Relaxed structures: BeAg2GeO4

In BeAg2GeO4, one Ag atom in 8 (site 2 of 2) was replaced by Mg or Pb. All runs used one cell of 32 atoms, in which the atoms and the lattice relaxed.

BeAg2GeO4 (I-4), relaxed in SG4 (VASP):
{"group": "I-4", "cell": {"a": 4.922, "c": 7.688}, "sites": [["Ag", "2a", 0, 0, 0], ["Ag", "2d", 0, 0.5, 0.75], ["Be", "2b", 0, 0, 0.5], ["Ge", "2c", 0, 0.5, 0.25], ["O", "8g", 0.1383, 0.7603, 0.381]]}

Mg substituting for Ag (site 2 of 2) in BeAg2GeO4 (I-4), 1 in 8, relaxed in r2SCAN (VASP):
{"group": "I-4", "cell": {"a": 6.952, "c": 15.443}, "sites": [["Ag", "2a", 0, 0, 0], ["Ag", "2c", 0, 0.5, 0.25], ["Ag", "2d", 0, 0.5, 0.75], ["Ag", "8g", 0.2401, 0.7511, 0.871], ["Be", "8g", 0.2454, 0.2509, 0.3767], ["Ge", "4e", 0, 0, 0.2494], ["Ge", "4f", 0, 0.5, 0.0016], ["Mg", "2b", 0, 0, 0.5], ["O", "8g", 0.0585, 0.1929, 0.319], ["O", "8g", 0.0594, 0.6985, 0.0662], ["O", "8g", 0.0607, 0.7211, 0.5537], ["O", "8g", 0.0685, 0.1986, 0.8158]]}

Mg substituting for Ag (site 2 of 2) in BeAg2GeO4 (I-4), 1 in 8, relaxed in PBEsol (Quantum ESPRESSO):
{"group": "I-4", "cell": {"a": 6.905, "c": 15.485}, "sites": [["Ag", "2a", 0, 0, 0], ["Ag", "2c", 0, 0.5, 0.25], ["Ag", "2d", 0, 0.5, 0.75], ["Ag", "8g", 0.2391, 0.7514, 0.8711], ["Be", "8g", 0.2459, 0.2504, 0.3768], ["Ge", "4e", 0, 0, 0.2497], ["Ge", "4f", 0, 0.5, 0.0011], ["Mg", "2b", 0, 0, 0.5], ["O", "8g", 0.0556, 0.196, 0.3194], ["O", "8g", 0.0577, 0.7009, 0.0661], ["O", "8g", 0.0596, 0.7223, 0.5548], ["O", "8g", 0.067, 0.2012, 0.8157]]}

Mg substituting for Ag (site 2 of 2) in BeAg2GeO4 (I-4), 1 in 8, relaxed in SG4 (VASP):
{"group": "I-4", "cell": {"a": 6.913, "c": 15.407}, "sites": [["Ag", "2a", 0, 0, 0], ["Ag", "2c", 0, 0.5, 0.25], ["Ag", "2d", 0, 0.5, 0.75], ["Ag", "8g", 0.239, 0.7515, 0.8709], ["Be", "8g", 0.2458, 0.2504, 0.3769], ["Ge", "4e", 0, 0, 0.2497], ["Ge", "4f", 0, 0.5, 0.001], ["Mg", "2b", 0, 0, 0.5], ["O", "8g", 0.056, 0.1954, 0.3196], ["O", "8g", 0.058, 0.7005, 0.0661], ["O", "8g", 0.0602, 0.7224, 0.5545], ["O", "8g", 0.0676, 0.2009, 0.8157]]}

Pb substituting for Ag (site 2 of 2) in BeAg2GeO4 (I-4), 1 in 8, relaxed in r2SCAN (VASP):
{"group": "I-4", "cell": {"a": 7.122, "c": 15.293}, "sites": [["Ag", "2a", 0, 0, 0], ["Ag", "2c", 0, 0.5, 0.25], ["Ag", "2d", 0, 0.5, 0.75], ["Ag", "8g", 0.2366, 0.2384, 0.1309], ["Be", "8g", 0.246, 0.7518, 0.1262], ["Ge", "4e", 0, 0, 0.254], ["Ge", "4f", 0, 0.5, 0.5003], ["O", "8g", 0.0587, 0.193, 0.3217], ["O", "8g", 0.0644, 0.6908, 0.5677], ["O", "8g", 0.067, 0.6957, 0.0632], ["O", "8g", 0.0694, 0.1928, 0.8113], ["Pb", "2b", 0, 0, 0.5]]}

Pb substituting for Ag (site 2 of 2) in BeAg2GeO4 (I-4), 1 in 8, relaxed in PBEsol (Quantum ESPRESSO):
{"group": "I-4", "cell": {"a": 7.059, "c": 15.365}, "sites": [["Ag", "2a", 0, 0, 0], ["Ag", "2c", 0, 0.5, 0.25], ["Ag", "2d", 0, 0.5, 0.75], ["Ag", "8g", 0.237, 0.2387, 0.1308], ["Be", "8g", 0.2459, 0.752, 0.1262], ["Ge", "4e", 0, 0, 0.254], ["Ge", "4f", 0, 0.5, 0.5004], ["O", "8g", 0.0563, 0.1962, 0.3219], ["O", "8g", 0.0619, 0.693, 0.5684], ["O", "8g", 0.0649, 0.6989, 0.0632], ["O", "8g", 0.0666, 0.196, 0.8116], ["Pb", "2b", 0, 0, 0.5]]}

Pb substituting for Ag (site 2 of 2) in BeAg2GeO4 (I-4), 1 in 8, relaxed in SG4 (VASP):
{"group": "I-4", "cell": {"a": 7.07, "c": 15.289}, "sites": [["Ag", "2a", 0, 0, 0], ["Ag", "2c", 0, 0.5, 0.25], ["Ag", "2d", 0, 0.5, 0.75], ["Ag", "8g", 0.2369, 0.2386, 0.1309], ["Be", "8g", 0.2459, 0.752, 0.1262], ["Ge", "4e", 0, 0, 0.254], ["Ge", "4f", 0, 0.5, 0.5003], ["O", "8g", 0.0568, 0.1956, 0.322], ["O", "8g", 0.0626, 0.6924, 0.5684], ["O", "8g", 0.0656, 0.6984, 0.0632], ["O", "8g", 0.0674, 0.1954, 0.8115], ["Pb", "2b", 0, 0, 0.5]]}
